Relaxed structures: TiGe2O6

In TiGe2O6, every Ti atom was replaced by C or Sn. Each began in the structure of TiGe2O6, and the atoms and the lattice relaxed within its symmetry.

Ge2CO6 (C222), unstable to distortion according to a learned potential, relaxed in PBEsol:
{"group": "C222", "cell": {"a": 5.03, "b": 8.519, "c": 5.493}, "sites": [["C", "2b", 0, 0.5, 0], ["Ge", "4k", 0.25, 0.25, 0.3177], ["O", "4h", 0, 0.1724, 0.5], ["O", "8l", 0.1734, 0.4141, 0.1429]]}

SnGe2O6 (C222), held on the lattice of TiGe2O6, relaxed in PBEsol:
{"group": "C222", "cell": {"a": 5.412, "b": 9.735, "c": 6.043}, "sites": [["Ge", "4k", 0.25, 0.25, 0.3352], ["O", "4h", 0, 0.2095, 0.5], ["O", "8l", 0.2317, 0.3975, 0.1756], ["Sn", "2b", 0, 0.5, 0]]}
